Relaxed structures from a DFT study of interstitial As in AlN (P63mc)

They can include metastable forms and reference structures, such as a clean host or a free molecule. Learned potentials proposed many of the starting structures, and made any amorphous part.

A periodic cell (Al32AsN32, charge +2, net moment 1 μB), relaxed in HSE06:
65
Lattice="7.7677 2.6908 -4.9791 -1.5535 8.0724 -4.9791 7.7677 2.6908 4.9791" pbc="T T T"
N 4.651 9.805 -8.231
N 7.787 9.861 -8.046
Al 6.238 8.943 -7.501
N 7.787 6.342 -5.563
N 4.656 6.359 -5.604
N 3.152 8.999 -5.555
N 9.321 8.975 -5.571
N 10.832 11.619 -5.569
N 6.189 8.968 -5.52
Al 7.895 4.547 -5.165
Al 12.443 12.419 -5.172
Al 0.036 7.16 -4.959
Al 3.093 7.192 -4.98
Al 6.221 7.159 -4.954
Al 9.34 7.202 -4.968
Al 10.865 9.846 -4.969
Al 7.786 9.862 -4.959
Al 4.642 9.685 -4.692
Al 6.087 3.654 -3.567
N 4.552 4.553 -3.257
N 7.811 4.526 -3.238
N 1.554 4.489 -3.084
N 10.893 4.488 -3.086
N 3.108 7.181 -3.086
N 6.217 7.153 -3.065
N 9.312 7.179 -3.079
N 7.783 9.864 -3.073
N 10.871 9.879 -3.08
N 13.995 9.857 -3.085
N 12.402 7.197 -2.971
N 4.669 9.812 -2.857
Al 3.114 3.607 -2.499
Al 9.364 3.587 -2.519
Al 1.572 6.273 -2.488
Al 4.653 6.271 -2.5
Al 7.773 6.272 -2.499
Al 10.835 6.266 -2.497
Al 6.288 8.922 -2.45
Al 9.339 8.964 -2.487
Al 12.425 9.019 -2.497
Al 10.89 11.666 -2.502
Al 0.018 3.66 -2.441
Al 3.058 8.927 -2.446
As 6.993 3.149 -1.587
N 1.634 0.869 -0.579
N 3.14 3.606 -0.585
N 7.771 6.235 -0.575
N 4.667 6.251 -0.586
N 10.808 6.251 -0.625
N 6.286 8.921 -0.583
N 9.34 8.965 -0.593
N 9.315 3.619 -0.54
N 13.96 6.295 -0.488
Al 12.252 7.284 -0.192
Al 3.148 1.812 0.001
N 6.275 3.566 -0.004
Al 10.899 4.496 0.024
Al 6.225 7.14 0.002
Al 9.306 7.19 0.001
Al 4.619 4.516 0.106
Al 7.924 4.604 0.291
N 10.901 4.502 1.915
N 7.826 4.514 2.125
Al 6.212 3.596 2.484
Al 9.405 3.557 2.532

A periodic cell (Al32AsN32, charge +1), relaxed in HSE06:
65
Lattice="7.7677 2.6908 -4.9791 -1.5535 8.0724 -4.9791 7.7677 2.6908 4.9791" pbc="T T T"
N 4.638 9.87 -8.064
N 7.799 9.86 -8.056
Al 6.209 9.011 -7.493
N 7.756 6.61 -5.652
N 4.658 6.265 -5.582
N 3.089 8.94 -5.594
N 9.368 9.042 -5.591
N 6.175 9.086 -5.614
N 10.877 11.625 -5.603
Al 6.123 7.33 -5.155
Al 9.389 7.288 -5.097
As 7.769 3.625 -4.953
Al 3.095 7.156 -5.003
Al 4.609 9.866 -5.003
Al 7.78 9.853 -5.006
Al 10.901 9.875 -4.998
Al 12.429 12.465 -5.004
Al 7.659 5.683 -4.114
N 6.332 7.049 -3.173
N 4.712 4.456 -3.127
N 10.845 4.452 -3.115
N 9.227 7.092 -3.129
N 3.147 7.154 -3.113
N 12.37 7.171 -3.109
N 4.659 9.797 -3.137
N 7.763 9.803 -3.132
N 10.864 9.842 -3.1
N 1.618 4.495 -3.006
N 13.931 9.885 -3.012
Al 6.216 8.926 -2.562
Al 3.152 3.559 -2.501
N 7.77 4.688 -2.51
Al 4.69 6.24 -2.53
Al 10.847 6.241 -2.518
Al 1.592 6.296 -2.488
Al 3.107 8.942 -2.518
Al 12.397 8.945 -2.493
Al 9.316 8.952 -2.526
Al 10.869 11.639 -2.505
Al 6.216 3.581 -2.403
Al 9.329 3.585 -2.404
Al 7.798 6.489 -2.013
N 1.691 0.728 -0.793
N 13.839 6.12 -0.805
N 6.218 8.847 -0.671
N 3.101 3.566 -0.605
N 4.676 6.257 -0.621
N 10.868 6.261 -0.616
N 9.346 8.893 -0.619
N 6.163 3.578 -0.521
N 9.36 3.571 -0.522
N 7.785 6.361 -0.252
Al 12.436 7.147 -0.057
Al 3.095 1.763 -0.042
Al 4.628 4.482 -0.004
Al 7.769 4.474 -0.044
Al 10.914 4.472 -0.013
Al 7.778 9.747 -0.018
Al 6.151 7.164 0.109
Al 9.411 7.183 0.123
N 7.76 4.471 1.885
N 10.903 4.482 1.863
Al 6.186 3.552 2.331
Al 9.338 3.557 2.333
Al 7.774 6.283 2.454

A periodic cell (Al32AsN32, net moment 1 μB), relaxed in HSE06:
65
Lattice="7.7677 2.6908 -4.9791 -1.5535 8.0724 -4.9791 7.7677 2.6908 4.9791" pbc="T T T"
N 4.674 9.757 -8.265
N 7.784 9.872 -8.049
Al 6.203 9.001 -7.489
N 7.758 6.304 -5.61
N 4.677 6.363 -5.572
N 3.118 8.908 -5.599
N 9.321 8.967 -5.569
N 10.899 11.612 -5.587
N 6.211 8.981 -5.548
Al 12.497 12.444 -5.18
Al 7.873 4.513 -5.124
Al 0.049 7.175 -4.971
Al 3.108 7.163 -4.968
Al 6.237 7.169 -4.969
Al 9.276 7.186 -4.995
Al 7.785 9.886 -4.986
Al 10.873 9.86 -4.982
Al 4.615 9.612 -4.764
Al 6.174 3.553 -3.351
N 4.572 4.521 -3.299
N 7.864 4.507 -3.247
N 1.554 4.498 -3.086
N 10.92 4.488 -3.103
N 3.11 7.142 -3.073
N 6.242 7.118 -3.075
N 9.31 7.179 -3.102
N 7.795 9.858 -3.094
N 10.868 9.883 -3.101
N 13.995 9.877 -3.081
N 4.717 9.691 -2.864
N 12.31 7.276 -2.843
Al 0.005 3.62 -2.495
Al 3.126 3.614 -2.525
Al 9.356 3.597 -2.519
Al 4.677 6.218 -2.509
Al 7.794 6.242 -2.506
Al 1.558 6.273 -2.479
Al 10.813 6.256 -2.457
Al 3.089 8.906 -2.459
Al 6.315 8.888 -2.454
Al 9.349 8.966 -2.505
Al 12.422 9.066 -2.457
Al 10.919 11.669 -2.519
As 6.562 3.775 -1.115
N 1.637 0.879 -0.615
N 3.031 3.614 -0.624
N 9.51 3.594 -0.598
N 4.668 6.24 -0.57
N 10.841 6.249 -0.595
N 7.873 6.38 -0.591
N 6.331 8.91 -0.594
N 9.363 8.992 -0.609
N 14.011 6.267 -0.491
Al 12.375 7.234 -0.218
Al 3.181 1.824 -0.021
Al 11.003 4.488 0.019
Al 6.255 7.14 0.009
Al 9.378 7.253 0.013
Al 8.193 4.692 0.112
Al 4.399 4.548 0.222
N 5.671 3.275 0.358
N 7.84 4.501 1.94
N 10.916 4.5 1.905
Al 6.181 3.548 2.207
Al 9.391 3.563 2.498

A periodic cell (Al32AsN32, charge -1), relaxed in HSE06:
65
Lattice="7.7677 2.6908 -4.9791 -1.5535 8.0724 -4.9791 7.7677 2.6908 4.9791" pbc="T T T"
N 4.671 9.738 -8.295
N 7.789 9.878 -8.049
Al 6.2 9.018 -7.475
N 7.77 6.282 -5.61
N 4.688 6.363 -5.568
N 3.142 8.886 -5.619
N 9.316 8.977 -5.569
N 10.887 11.634 -5.603
N 6.254 8.919 -5.54
Al 12.502 12.449 -5.196
Al 7.882 4.496 -5.111
Al 6.253 7.141 -4.956
Al 0.067 7.19 -4.971
Al 3.122 7.161 -4.966
Al 9.274 7.191 -4.997
Al 7.776 9.892 -4.99
Al 10.858 9.89 -4.982
Al 4.665 9.632 -4.811
Al 6.17 3.542 -3.287
N 4.562 4.522 -3.324
N 7.861 4.493 -3.233
N 1.546 4.499 -3.089
N 10.924 4.494 -3.101
N 3.114 7.136 -3.073
N 6.253 7.1 -3.063
N 9.298 7.176 -3.102
N 7.804 9.863 -3.093
N 10.859 9.892 -3.104
N 14 9.887 -3.081
N 4.75 9.664 -2.861
N 12.303 7.319 -2.834
Al 0 3.609 -2.498
Al 3.125 3.625 -2.533
Al 9.353 3.599 -2.511
Al 4.688 6.203 -2.492
Al 7.788 6.217 -2.484
Al 1.559 6.274 -2.478
Al 10.823 6.272 -2.474
Al 3.106 8.909 -2.477
Al 6.334 8.874 -2.451
Al 9.353 8.966 -2.503
Al 12.422 9.09 -2.453
Al 10.92 11.674 -2.527
As 6.473 3.724 -1.05
N 1.669 0.897 -0.611
N 9.504 3.607 -0.596
N 3.026 3.652 -0.644
N 4.641 6.31 -0.563
N 10.846 6.258 -0.61
N 7.884 6.38 -0.582
N 6.353 8.918 -0.592
N 9.374 8.99 -0.608
N 14.021 6.264 -0.504
Al 12.391 7.229 -0.233
Al 3.256 1.871 -0.018
Al 10.992 4.505 0.01
Al 6.259 7.145 0.009
Al 9.384 7.248 0.012
Al 8.13 4.661 0.09
Al 4.438 4.588 0.181
N 5.48 3.167 0.431
N 7.82 4.487 1.932
N 10.914 4.509 1.899
Al 6.149 3.528 2.193
Al 9.388 3.572 2.499

A periodic cell (Al32AsN32, charge -2, net moment 1 μB), relaxed in HSE06:
65
Lattice="7.7677 2.6908 -4.9791 -1.5535 8.0724 -4.9791 7.7677 2.6908 4.9791" pbc="T T T"
N 4.678 9.752 -8.252
N 7.787 9.871 -8.075
Al 6.215 9.007 -7.485
N 4.692 6.345 -5.572
N 7.771 6.278 -5.609
N 3.149 8.84 -5.619
N 6.253 8.91 -5.556
N 9.313 8.976 -5.564
N 10.854 11.67 -5.573
Al 12.475 12.473 -5.158
Al 7.878 4.481 -5.12
Al 3.11 7.125 -4.966
Al 6.253 7.137 -4.972
Al 0.074 7.171 -4.986
Al 9.279 7.191 -5.012
Al 7.771 9.888 -4.998
Al 10.837 9.915 -4.98
Al 4.662 9.6 -4.817
N 4.572 4.52 -3.285
Al 6.19 3.554 -3.186
N 7.865 4.502 -3.237
N 1.541 4.526 -3.058
N 10.934 4.505 -3.117
N 3.105 7.146 -3.071
N 6.239 7.112 -3.091
N 9.307 7.178 -3.124
N 7.802 9.861 -3.091
N 10.858 9.885 -3.103
N 14.003 9.884 -3.091
N 12.318 7.34 -2.909
N 4.743 9.649 -2.87
Al 3.106 3.618 -2.533
Al 9.365 3.594 -2.541
Al 4.677 6.225 -2.494
Al 7.784 6.237 -2.515
Al 1.551 6.289 -2.472
Al 10.85 6.294 -2.505
Al 3.095 8.921 -2.451
Al 9.352 8.953 -2.493
Al 12.426 9.084 -2.462
Al 10.928 11.658 -2.515
Al 6.325 8.879 -2.444
As 6.525 3.764 -0.949
N 9.51 3.541 -0.67
N 3.026 3.658 -0.654
N 10.913 6.298 -0.663
N 7.823 6.423 -0.657
N 1.683 0.89 -0.6
N 4.616 6.344 -0.582
N 6.322 8.941 -0.585
N 9.371 8.94 -0.6
N 14.021 6.263 -0.493
Al 12.424 7.221 -0.193
Al 3.299 1.882 -0.028
Al 10.893 4.556 0.035
Al 9.378 7.142 0.027
Al 6.243 7.156 -0.011
Al 4.463 4.597 0.133
Al 8.273 4.746 0.153
N 5.42 3.102 0.411
N 10.941 4.496 1.945
N 7.777 4.454 1.991
Al 6.127 3.513 2.168
Al 9.384 3.58 2.508
Al 7.772 6.283 2.478

A periodic cell (Al32AsN32, charge -3), relaxed in HSE06:
65
Lattice="7.7677 2.6908 -4.9791 -1.5535 8.0724 -4.9791 7.7677 2.6908 4.9791" pbc="T T T"
N 8.061 9.818 -8.005
As 5.119 9.633 -7.87
Al 6.876 8.617 -7.185
N 10.844 11.612 -5.7
N 7.853 6.246 -5.56
N 4.713 6.27 -5.553
N 9.418 8.956 -5.56
N 3.081 8.968 -5.539
N 6.42 8.88 -5.377
Al 4.725 9.859 -5.132
Al 3.166 7.179 -4.995
Al 9.392 7.164 -4.992
Al 12.259 12.684 -5.043
Al 7.763 4.461 -4.928
Al 0.001 7.134 -4.906
Al 6.27 7.092 -4.893
Al 7.894 9.904 -4.893
Al 10.919 9.926 -4.928
Al 4.666 4.367 -4.826
N 4.678 9.885 -3.153
N 1.666 4.449 -3.071
N 10.851 4.527 -3.11
N 9.334 7.198 -3.105
N 12.405 7.22 -3.111
N 3.213 7.263 -3.115
N 7.789 4.545 -3.046
N 6.298 7.21 -3.028
N 14.197 9.681 -3.025
N 7.805 9.821 -3.028
N 10.859 9.864 -3.046
N 4.665 4.859 -2.912
Al 3.316 3.496 -2.599
Al 3.094 9.025 -2.572
Al 9.346 3.561 -2.462
Al 6.102 3.747 -2.508
Al 1.817 6.248 -2.482
Al 10.875 6.308 -2.511
Al 6.231 8.989 -2.512
Al 12.49 9.006 -2.462
Al 10.707 11.725 -2.511
Al 7.819 6.306 -2.449
Al 4.728 6.514 -2.36
Al 9.349 8.956 -2.45
N 10.829 6.334 -0.671
N 14.033 6.373 -0.721
N 3.166 3.583 -0.621
N 9.38 3.591 -0.574
N 6.228 3.656 -0.559
N 7.803 6.296 -0.561
N 6.244 8.982 -0.639
N 9.35 8.974 -0.562
N 1.52 0.847 -0.476
N 4.713 6.376 -0.476
Al 3.096 1.798 -0.021
Al 4.677 4.536 -0.021
Al 7.819 4.476 -0.015
Al 9.357 7.184 0.01
Al 6.276 7.239 0.073
Al 11.004 4.583 0.152
N 12.427 5.41 1.162
N 7.77 4.393 1.865
N 10.576 4.338 2.067
Al 6.185 3.615 2.407
Al 7.952 6.11 2.497
Al 9.175 3.455 2.62

A periodic cell (Al32AsN32, charge -2, net moment 1 μB), relaxed in HSE06:
65
Lattice="7.7677 2.6908 -4.9791 -1.5535 8.0724 -4.9791 7.7677 2.6908 4.9791" pbc="T T T"
N 7.948 9.825 -8.001
As 4.777 9.842 -7.939
Al 6.616 8.765 -7.267
N 10.855 11.525 -5.753
N 4.725 6.262 -5.542
N 7.851 6.272 -5.547
N 9.393 8.944 -5.548
N 3.096 8.915 -5.445
N 6.349 8.92 -5.431
Al 12.259 12.682 -5.231
Al 4.71 9.867 -5.053
Al 3.161 7.113 -4.95
Al 9.409 7.155 -4.999
Al 4.745 4.396 -4.881
Al 7.796 4.485 -4.934
Al -0.006 7.146 -4.917
Al 6.275 7.121 -4.909
Al 7.869 9.883 -4.909
Al 10.915 9.883 -4.938
N 1.687 4.438 -3.066
N 10.876 4.517 -3.099
N 3.176 7.183 -3.097
N 9.358 7.187 -3.112
N 12.426 7.204 -3.097
N 4.684 9.883 -3.116
N 7.861 4.58 -3.03
N 6.287 7.21 -3.033
N 7.798 9.83 -3.033
N 10.868 9.791 -3.034
N 14.132 9.775 -3.023
N 4.751 4.779 -2.903
Al 3.365 3.467 -2.626
Al 3.098 8.97 -2.602
Al 0.154 3.506 -2.463
Al 9.381 3.581 -2.451
Al 1.726 6.231 -2.464
Al 7.846 6.345 -2.45
Al 10.896 6.296 -2.496
Al 9.331 8.92 -2.452
Al 6.237 8.985 -2.498
Al 4.715 6.462 -2.367
Al 12.49 8.966 -2.449
Al 6.264 3.939 -2.325
Al 10.63 11.501 -2.337
N 14.109 6.406 -0.77
N 10.831 6.332 -0.661
N 3.193 3.569 -0.623
N 9.393 3.584 -0.562
N 7.8 6.313 -0.56
N 6.224 8.991 -0.625
N 9.333 8.97 -0.561
N 1.545 0.858 -0.475
N 6.283 3.672 -0.461
N 4.716 6.344 -0.481
Al 3.107 1.799 0.003
Al 4.68 4.525 0.007
Al 7.876 4.515 0.034
Al 9.366 7.18 0.022
Al 11.011 4.495 0.093
Al 6.261 7.236 0.06
N 12.405 5.412 0.866
N 7.819 4.465 1.886
N 10.683 4.306 2.09
Al 6.234 3.64 2.38
Al 9.211 3.49 2.619

A periodic cell (Al32AsN32, charge +5), relaxed in HSE06:
65
Lattice="7.7677 2.6908 -4.9791 -1.5535 8.0724 -4.9791 7.7677 2.6908 4.9791" pbc="T T T"
N 4.699 9.802 -8.118
N 7.792 9.786 -8.066
Al 6.225 8.938 -7.45
N 4.64 6.219 -5.559
N 3.063 8.895 -5.618
N 6.196 8.933 -5.558
N 9.306 8.928 -5.555
N 10.921 11.625 -5.626
N 7.754 6.106 -5.232
Al 3.083 7.129 -5.008
Al 6.125 7.176 -5.032
Al 9.382 7.171 -5.034
Al 4.605 9.826 -5.048
Al 7.751 9.823 -5.009
Al 10.87 9.847 -5.042
Al 12.462 12.462 -5.014
Al -0.008 7.145 -4.935
Al 7.757 5.964 -3.359
N 4.57 9.84 -3.164
N 4.689 4.441 -3.102
N 10.846 4.445 -3.106
N 3.11 7.116 -3.121
N 12.345 7.162 -3.107
N 7.764 9.769 -3.094
N 10.945 9.862 -3.148
N 1.627 4.448 -3.027
N 6.318 7.156 -3.015
N 9.194 7.151 -3.005
N 13.942 9.833 -3.018
Al 6.088 9.034 -2.666
Al 9.443 9.029 -2.664
N 7.78 4.356 -2.65
Al 3.157 3.526 -2.471
Al 6.159 3.478 -2.5
Al 9.399 3.476 -2.469
Al 1.582 6.232 -2.47
Al 4.669 6.224 -2.502
Al 10.836 6.22 -2.486
Al 3.069 8.908 -2.534
Al 12.41 8.917 -2.468
Al 10.911 11.626 -2.532
Al 7.769 7.67 -1.576
As 0.007 1.738 -0.839
N 1.541 0.845 -0.654
Al 7.765 4.491 -0.719
N 14.02 6.212 -0.664
N 6.311 8.832 -0.712
N 9.221 8.837 -0.714
N 3.088 3.529 -0.586
N 6.165 3.545 -0.565
N 4.618 6.217 -0.626
N 10.949 6.219 -0.61
N 9.365 3.542 -0.53
N 7.775 6.334 -0.229
Al 3.129 1.768 -0.001
Al 4.625 4.446 -0.02
Al 10.933 4.435 -0.023
Al 12.452 7.136 0.009
Al 6 7.123 0.119
Al 9.552 7.133 0.114
Al 7.784 6.277 1.808
N 10.925 4.452 1.865
Al 6.079 3.526 2.306
Al 9.431 3.502 2.307
N 7.766 4.471 2.312

A periodic cell (Al32AsN32, charge +4, net moment 1 μB), relaxed in DD-RSH-CAM:
65
Lattice="7.7677 2.6908 -4.9791 -1.5535 8.0724 -4.9791 7.7677 2.6908 4.9791" pbc="T T T"
N 7.743 9.823 -8.091
N 4.66 9.877 -8.084
Al 6.184 8.945 -7.476
N 7.732 6.256 -5.72
N 4.646 6.245 -5.58
N 3.144 8.903 -5.622
N 6.209 8.937 -5.582
N 9.293 9.009 -5.621
N 10.86 11.681 -5.607
As 7.763 4.462 -5.341
Al 9.318 7.272 -5.182
Al 3.096 7.133 -5.006
Al 6.143 7.171 -4.988
Al 4.658 9.831 -5.001
Al 10.852 9.875 -5.008
Al 12.423 12.515 -4.984
Al 4.643 4.509 -4.938
Al 7.736 9.798 -4.943
Al 9.161 5.288 -3.656
N 1.569 4.478 -3.068
N 4.67 4.469 -3.066
N 10.723 4.489 -3.141
N 9.256 7.034 -3.137
N 3.069 7.178 -3.115
N 6.154 7.168 -3.093
N 12.414 7.183 -3.097
N 4.605 9.846 -3.111
N 7.738 9.78 -3.084
N 10.838 9.826 -3.115
N 13.919 9.871 -3.084
N 7.825 4.517 -2.693
Al 3.108 3.562 -2.516
Al 1.547 6.271 -2.541
Al 4.604 6.268 -2.496
Al 3.092 8.94 -2.516
Al 6.152 8.961 -2.5
Al 9.302 8.955 -2.509
Al 12.401 8.97 -2.496
Al 10.896 11.619 -2.539
Al 6.178 3.556 -2.43
Al 10.978 6.33 -2.393
Al 9.323 3.358 -2.258
Al 7.565 6.39 -2.251
N 1.533 0.846 -0.755
N 14.014 6.295 -0.666
N 3.038 3.532 -0.577
N 4.614 6.26 -0.608
N 10.89 6.268 -0.559
N 9.305 8.934 -0.625
N 6.179 8.955 -0.611
N 6.169 3.559 -0.55
N 9.333 3.539 -0.444
N 7.727 6.315 -0.439
Al 3.2 1.714 -0.196
Al 4.623 4.481 -0.01
Al 7.734 4.466 -0.028
Al 10.896 4.476 0.033
Al 6.118 7.187 0.034
Al 9.331 7.177 0.031
Al 7.738 9.784 -0.029
N 7.754 4.464 1.895
N 10.896 4.466 1.91
Al 9.335 3.53 2.286
Al 6.186 3.563 2.333
Al 7.734 6.298 2.289

A periodic cell (Al32AsN32, charge +3), relaxed in DD-RSH-CAM:
65
Lattice="7.7677 2.6908 -4.9791 -1.5535 8.0724 -4.9791 7.7677 2.6908 4.9791" pbc="T T T"
N 4.623 9.824 -8.193
N 7.792 9.819 -8.177
Al 6.202 8.949 -7.684
N 4.667 6.332 -5.595
N 7.767 6.43 -5.562
N 3.156 8.974 -5.579
N 9.315 8.981 -5.557
N 10.774 11.618 -5.572
N 6.21 9.14 -5.529
Al 7.758 4.615 -5.235
Al 12.368 12.442 -5.104
Al 3.104 7.18 -4.973
Al 6.197 7.199 -4.957
Al 9.361 7.2 -4.96
Al 10.874 9.84 -4.973
Al 7.871 9.786 -4.757
Al 4.572 9.79 -4.739
Al 6.178 3.605 -3.346
Al 9.336 3.6 -3.342
N 7.759 4.585 -3.308
N 4.613 4.516 -3.166
N 10.907 4.502 -3.16
N 1.557 4.492 -3.081
N 3.103 7.173 -3.084
N 6.206 7.184 -3.08
N 9.321 7.168 -3.078
N 13.976 9.848 -3.098
N 10.877 9.865 -3.086
N 12.424 7.169 -3.045
N 4.63 9.836 -2.903
N 7.785 9.835 -2.918
Al 3.115 3.608 -2.506
Al 1.558 6.288 -2.495
Al 4.654 6.274 -2.501
Al 7.768 6.275 -2.501
Al 10.848 6.257 -2.505
Al 3.03 8.923 -2.455
Al 9.383 8.928 -2.455
Al 12.42 8.98 -2.503
Al 10.888 11.655 -2.511
Al 0.009 3.721 -2.414
Al 6.211 8.925 -2.432
As 7.757 2.966 -1.304
N 3.153 3.624 -0.614
N 10.826 6.236 -0.614
N 4.665 6.256 -0.6
N 7.761 6.258 -0.555
N 6.2 8.924 -0.576
N 9.375 8.932 -0.596
N 1.596 0.893 -0.449
N 13.922 6.275 -0.447
N 6.376 3.565 -0.238
N 9.144 3.561 -0.245
Al 3.218 1.86 -0.08
Al 12.29 7.246 -0.084
Al 7.797 9.749 -0.112
Al 4.676 4.502 0.022
Al 10.841 4.482 0.029
Al 6.197 7.144 -0.018
Al 9.318 7.169 0.005
Al 7.766 4.696 0.428
N 10.864 4.483 1.939
N 7.763 4.535 2.255
Al 6.156 3.577 2.582
Al 9.369 3.571 2.578

A periodic cell (Al32AsN32, charge +2, net moment 1 μB), relaxed in DD-RSH-CAM:
65
Lattice="7.7677 2.6908 -4.9791 -1.5535 8.0724 -4.9791 7.7677 2.6908 4.9791" pbc="T T T"
N 4.648 9.807 -8.227
N 7.79 9.859 -8.05
Al 6.24 8.946 -7.5
N 7.788 6.34 -5.564
N 4.655 6.356 -5.605
N 3.151 8.996 -5.553
N 9.32 8.975 -5.571
N 10.834 11.619 -5.571
N 6.189 8.966 -5.517
Al 7.896 4.548 -5.158
Al 12.442 12.417 -5.165
Al 0.036 7.16 -4.962
Al 3.093 7.19 -4.979
Al 6.221 7.158 -4.955
Al 9.339 7.203 -4.968
Al 10.865 9.846 -4.969
Al 7.785 9.862 -4.956
Al 4.642 9.683 -4.695
Al 6.085 3.655 -3.568
N 4.552 4.552 -3.259
N 7.807 4.527 -3.232
N 1.554 4.489 -3.083
N 10.891 4.486 -3.084
N 3.108 7.182 -3.085
N 6.217 7.154 -3.065
N 9.314 7.179 -3.079
N 7.782 9.864 -3.07
N 10.872 9.878 -3.08
N 13.995 9.86 -3.083
N 12.406 7.195 -2.975
N 4.668 9.814 -2.864
Al 3.115 3.606 -2.5
Al 9.363 3.584 -2.519
Al 1.573 6.273 -2.488
Al 4.653 6.271 -2.501
Al 7.774 6.274 -2.498
Al 10.837 6.266 -2.497
Al 9.339 8.964 -2.487
Al 12.426 9.018 -2.497
Al 10.888 11.665 -2.502
Al 0.018 3.659 -2.441
Al 3.059 8.927 -2.446
Al 6.285 8.923 -2.45
As 6.995 3.148 -1.59
N 1.631 0.871 -0.58
N 3.141 3.605 -0.585
N 7.772 6.238 -0.572
N 4.668 6.251 -0.585
N 10.81 6.253 -0.626
N 6.283 8.922 -0.584
N 9.34 8.965 -0.594
N 9.316 3.62 -0.537
N 13.961 6.295 -0.48
Al 12.25 7.285 -0.188
Al 3.147 1.811 0.003
N 6.279 3.564 -0.023
Al 10.9 4.496 0.024
Al 6.225 7.141 0.004
Al 9.308 7.191 0.001
Al 4.621 4.515 0.104
Al 7.926 4.605 0.289
N 10.9 4.501 1.914
N 7.824 4.515 2.119
Al 6.213 3.595 2.488
Al 9.402 3.559 2.532

A periodic cell (Al32AsN32, charge +1), relaxed in DD-RSH-CAM:
65
Lattice="7.7677 2.6908 -4.9791 -1.5535 8.0724 -4.9791 7.7677 2.6908 4.9791" pbc="T T T"
N 4.637 9.869 -8.061
N 7.799 9.859 -8.052
Al 6.208 9.011 -7.492
N 4.66 6.266 -5.585
N 7.757 6.615 -5.645
N 3.088 8.94 -5.592
N 9.369 9.042 -5.59
N 6.174 9.084 -5.613
N 10.878 11.625 -5.601
Al 6.125 7.33 -5.154
Al 9.389 7.29 -5.095
As 7.767 3.63 -4.967
Al 3.096 7.156 -5.002
Al 4.61 9.866 -5.004
Al 7.78 9.854 -5.006
Al 10.9 9.875 -4.997
Al 12.43 12.464 -5.001
Al 7.661 5.685 -4.114
N 6.334 7.046 -3.172
N 4.711 4.455 -3.127
N 10.846 4.453 -3.115
N 9.227 7.092 -3.126
N 3.148 7.153 -3.112
N 12.37 7.17 -3.11
N 4.66 9.797 -3.138
N 7.763 9.804 -3.134
N 10.862 9.842 -3.099
N 1.616 4.495 -3.01
N 13.932 9.885 -3.016
Al 6.217 8.926 -2.561
Al 3.149 3.559 -2.502
N 7.77 4.688 -2.516
Al 4.691 6.238 -2.528
Al 10.848 6.24 -2.517
Al 1.592 6.295 -2.487
Al 3.109 8.941 -2.517
Al 12.398 8.946 -2.495
Al 9.315 8.954 -2.523
Al 10.868 11.639 -2.503
Al 6.216 3.582 -2.403
Al 9.329 3.587 -2.403
Al 7.8 6.48 -2.016
N 1.684 0.726 -0.794
N 13.844 6.116 -0.808
N 6.218 8.846 -0.671
N 3.1 3.567 -0.607
N 4.676 6.256 -0.618
N 10.868 6.261 -0.614
N 9.344 8.896 -0.616
N 6.164 3.578 -0.523
N 9.359 3.571 -0.523
N 7.786 6.36 -0.26
Al 12.437 7.146 -0.058
Al 3.094 1.762 -0.043
Al 4.629 4.48 -0.004
Al 7.769 4.475 -0.042
Al 10.913 4.471 -0.012
Al 7.775 9.748 -0.014
Al 6.155 7.163 0.106
Al 9.408 7.184 0.121
N 7.759 4.472 1.886
N 10.902 4.481 1.863
Al 6.185 3.551 2.331
Al 9.338 3.557 2.333
Al 7.774 6.287 2.459

A periodic cell (Al32AsN32, net moment 1 μB), relaxed in DD-RSH-CAM:
65
Lattice="7.7677 2.6908 -4.9791 -1.5535 8.0724 -4.9791 7.7677 2.6908 4.9791" pbc="T T T"
N 4.673 9.757 -8.261
N 7.784 9.872 -8.051
Al 6.203 9 -7.49
N 7.759 6.304 -5.61
N 4.675 6.358 -5.574
N 3.115 8.905 -5.597
N 9.32 8.967 -5.57
N 10.903 11.612 -5.588
N 6.208 8.981 -5.547
Al 12.496 12.445 -5.171
Al 7.872 4.514 -5.117
Al 0.046 7.174 -4.974
Al 3.107 7.162 -4.969
Al 6.235 7.167 -4.971
Al 9.275 7.186 -4.995
Al 7.785 9.887 -4.985
Al 10.873 9.861 -4.981
Al 4.609 9.61 -4.766
Al 6.175 3.553 -3.344
N 4.573 4.52 -3.294
N 7.865 4.509 -3.243
N 1.554 4.498 -3.087
N 10.922 4.489 -3.101
N 3.111 7.143 -3.074
N 6.242 7.12 -3.076
N 9.313 7.18 -3.103
N 7.794 9.858 -3.092
N 10.869 9.881 -3.101
N 13.995 9.875 -3.081
N 12.311 7.274 -2.852
N 4.715 9.692 -2.871
Al 0.006 3.62 -2.494
Al 3.125 3.613 -2.525
Al 9.358 3.596 -2.52
Al 4.678 6.219 -2.51
Al 7.795 6.246 -2.508
Al 1.559 6.273 -2.48
Al 10.816 6.258 -2.456
Al 3.092 8.907 -2.458
Al 6.31 8.89 -2.455
Al 9.349 8.967 -2.505
Al 12.421 9.06 -2.458
Al 10.918 11.667 -2.52
As 6.565 3.777 -1.102
N 1.632 0.88 -0.616
N 3.028 3.611 -0.622
N 9.515 3.596 -0.597
N 4.667 6.239 -0.569
N 10.843 6.251 -0.595
N 7.878 6.385 -0.591
N 6.326 8.911 -0.596
N 9.363 8.993 -0.609
N 14.011 6.267 -0.478
Al 12.376 7.232 -0.208
Al 3.177 1.821 -0.019
Al 11.007 4.487 0.016
Al 6.256 7.141 0.01
Al 9.38 7.256 0.012
Al 8.205 4.7 0.11
Al 4.397 4.543 0.219
N 5.668 3.272 0.348
N 7.843 4.503 1.933
N 10.916 4.499 1.902
Al 6.181 3.548 2.19
Al 9.389 3.564 2.498
